Ta2Cr3 (I4/mmm)

This crystal was modelled from V2Cr3 (I4/mmm) by replacing V by Ta.

How was it computed?
r2SCAN: meta-GGA DFT (VASP), gave the structure
PBEsol: plane-wave DFT (VASP), relaxed for itself
RPA@r2SCAN: random-phase approximation (VASP), at the r2SCAN geometry
SevenNet-0: machine-learned potential, relaxed for itself

Computing times, on virtual CPUs of a shared Intel Xeon server
Method | k-points | One run
r2SCAN (VASP) | 14×14×14 | 6.1 min on 2 CPUs
PBEsol (VASP) | 14×14×14 | 1.9 min on 2 CPUs
MS-B86bl (VASP) | 14×14×14 | 8.6 min on 1 CPU
LAK (VASP) | 14×14×14 | 10 min on 1 CPU
RPA@r2SCAN (VASP) | n/a | 2 h on 16 CPUs
SevenNet-0 | n/a | under 1 s on 1 CPU
One run is the wall time to compute the 5-atom cell from scratch, at fixed geometry with those k-points, plus any analysis of its bands, orbitals and charges, which differs between methods. The RPA's time for a cell covers about twenty starts of its program, on the primitive cell and several k-meshes, which count as one run.

The properties listed below are for a state with no moment on Cr. The RPA's numerical error is about 5 meV per atom in a crystal with a clear gap and 15 in one without, or at times three times that, so it doesn't resolve smaller differences. Its formation energies count from magnetic elements whose own energies can be 0.1 to 0.2 eV per atom off. The density of states is a broadened average over interpolated bands, and can be 20% or more from the value at the Fermi level itself.

Where are the atoms?
data_Ta2Cr3
_symmetry_space_group_name_H-M 'I4/mmm'
_symmetry_Int_Tables_number 139
_cell_length_a 3.024
_cell_length_b 3.024
_cell_length_c 15.291
_cell_angle_alpha 90
_cell_angle_beta 90
_cell_angle_gamma 90
loop_
_atom_site_label
_atom_site_fract_x
_atom_site_fract_y
_atom_site_fract_z
Ta1 0 0 0.3992
Cr1 0 0 0
Cr2 0 0 0.2076

What does the calculation predict?
Property | r2SCAN | PBEsol | RPA@r2SCAN | SevenNet-0
Formation energy (eV/atom) | 0.161 | 0.005 | 0.004 | −0.051
Volume per atom (Å³) | 13.98 | 13.74 | n/a | 14.17
Bulk modulus (GPa) | n/a | n/a | n/a | 228
Density of states at E_F (states/eV per atom) | 0.69 | 0.68 | n/a | n/a

It has no band gap in r2SCAN, and the states at the Fermi level are mainly Cr d.

What is known of its stability?
At 0 K, SevenNet-0 finds no imaginary vibration in a supercell of 80 atoms. In r2SCAN it is unstable against its elements.